Relaxed structures: Ge3Si4C3

Hydrostatic pressure was applied to Ge3Si4C3. The atoms and the lattice relaxed at each pressure.

Ge3Si4C3 (R3m), at 1.5 GPa, relaxed in r2SCAN (VASP):
{"group": "R3m", "cell": {"a": 3.416, "c": 43.93}, "sites": [["C", "3a", 0, 0, 0.2973], ["C", "3a", 0, 0, 0.4567], ["C", "3a", 0, 0, 0.4929], ["Ge", "3a", 0, 0, 0.6455], ["Ge", "3a", 0, 0, 0.8416], ["Ge", "3a", 0, 0, 0.8964], ["Si", "3a", 0, 0, 0.0561], ["Si", "3a", 0, 0, 0.1091], ["Si", "3a", 0, 0, 0.2546], ["Si", "3a", 0, 0, 0.6998]]}

Ge3Si4C3 (R3m), at 1.5 GPa, relaxed in PBEsol (VASP):
{"group": "R3m", "cell": {"a": 3.369, "c": 44.387}, "sites": [["C", "3a", 0, 0, 0.2971], ["C", "3a", 0, 0, 0.4572], ["C", "3a", 0, 0, 0.4928], ["Ge", "3a", 0, 0, 0.6451], ["Ge", "3a", 0, 0, 0.8414], ["Ge", "3a", 0, 0, 0.8956], ["Si", "3a", 0, 0, 0.0572], ["Si", "3a", 0, 0, 0.1097], ["Si", "3a", 0, 0, 0.2549], ["Si", "3a", 0, 0, 0.699]]}

Ge3Si4C3 (R3m), at 3 GPa, relaxed in r2SCAN (VASP):
{"group": "R3m", "cell": {"a": 3.399, "c": 43.822}, "sites": [["C", "3a", 0, 0, 0.2973], ["C", "3a", 0, 0, 0.4567], ["C", "3a", 0, 0, 0.493], ["Ge", "3a", 0, 0, 0.6455], ["Ge", "3a", 0, 0, 0.8416], ["Ge", "3a", 0, 0, 0.8963], ["Si", "3a", 0, 0, 0.0562], ["Si", "3a", 0, 0, 0.1091], ["Si", "3a", 0, 0, 0.2546], ["Si", "3a", 0, 0, 0.6997]]}

Ge3Si4C3 (R3m), at 3 GPa, relaxed in PBEsol (VASP):
{"group": "R3m", "cell": {"a": 3.349, "c": 44.331}, "sites": [["C", "3a", 0, 0, 0.5072], ["C", "3a", 0, 0, 0.5428], ["C", "3a", 0, 0, 0.7028], ["Ge", "3a", 0, 0, 0.1046], ["Ge", "3a", 0, 0, 0.1586], ["Ge", "3a", 0, 0, 0.3548], ["Si", "3a", 0, 0, 0.3011], ["Si", "3a", 0, 0, 0.745], ["Si", "3a", 0, 0, 0.8904], ["Si", "3a", 0, 0, 0.9427]]}

Ge3Si4C3 (R3m), at 4.5 GPa, relaxed in r2SCAN (VASP):
{"group": "R3m", "cell": {"a": 3.384, "c": 43.728}, "sites": [["C", "3a", 0, 0, 0.507], ["C", "3a", 0, 0, 0.5434], ["C", "3a", 0, 0, 0.7027], ["Ge", "3a", 0, 0, 0.1038], ["Ge", "3a", 0, 0, 0.1583], ["Ge", "3a", 0, 0, 0.3545], ["Si", "3a", 0, 0, 0.3004], ["Si", "3a", 0, 0, 0.7453], ["Si", "3a", 0, 0, 0.8909], ["Si", "3a", 0, 0, 0.9437]]}

Ge3Si4C3 (R3m), at 4.5 GPa, relaxed in PBEsol (VASP):
{"group": "R3m", "cell": {"a": 3.328, "c": 44.313}, "sites": [["C", "3a", 0, 0, 0.2972], ["C", "3a", 0, 0, 0.4572], ["C", "3a", 0, 0, 0.4928], ["Ge", "3a", 0, 0, 0.6453], ["Ge", "3a", 0, 0, 0.8413], ["Ge", "3a", 0, 0, 0.8952], ["Si", "3a", 0, 0, 0.0575], ["Si", "3a", 0, 0, 0.1095], ["Si", "3a", 0, 0, 0.2552], ["Si", "3a", 0, 0, 0.6988]]}

Ge3Si4C3 (R3m), at 6 GPa, relaxed in r2SCAN (VASP):
{"group": "R3m", "cell": {"a": 3.364, "c": 43.7}, "sites": [["C", "3a", 0, 0, 0.5069], ["C", "3a", 0, 0, 0.5433], ["C", "3a", 0, 0, 0.7027], ["Ge", "3a", 0, 0, 0.1039], ["Ge", "3a", 0, 0, 0.1582], ["Ge", "3a", 0, 0, 0.3546], ["Si", "3a", 0, 0, 0.3007], ["Si", "3a", 0, 0, 0.7453], ["Si", "3a", 0, 0, 0.8908], ["Si", "3a", 0, 0, 0.9435]]}

Ge3Si4C3 (R3m), at 6 GPa, relaxed in PBEsol (VASP):
{"group": "R3m", "cell": {"a": 3.305, "c": 44.339}, "sites": [["C", "3a", 0, 0, 0.5073], ["C", "3a", 0, 0, 0.5429], ["C", "3a", 0, 0, 0.7027], ["Ge", "3a", 0, 0, 0.1051], ["Ge", "3a", 0, 0, 0.1588], ["Ge", "3a", 0, 0, 0.3545], ["Si", "3a", 0, 0, 0.3013], ["Si", "3a", 0, 0, 0.7445], ["Si", "3a", 0, 0, 0.8905], ["Si", "3a", 0, 0, 0.9423]]}
